Relaxed structures: In

In pure In, every In atom was replaced by Al or Sn. Each began in the structure of In, and the atoms and the lattice relaxed within its symmetry.

Sn (I4/mmm), relaxed in rev-vdW-DF2 (Quantum ESPRESSO):
{"group": "I4/mmm", "cell": {"a": 3.546, "c": 4.41}, "sites": [["Sn", "2a", 0, 0, 0]]}

Sn (I4/mmm), relaxed in PBEsol (SIESTA):
{"group": "I4/mmm", "cell": {"a": 3.533, "c": 4.348}, "sites": [["Sn", "2a", 0, 0, 0]]}
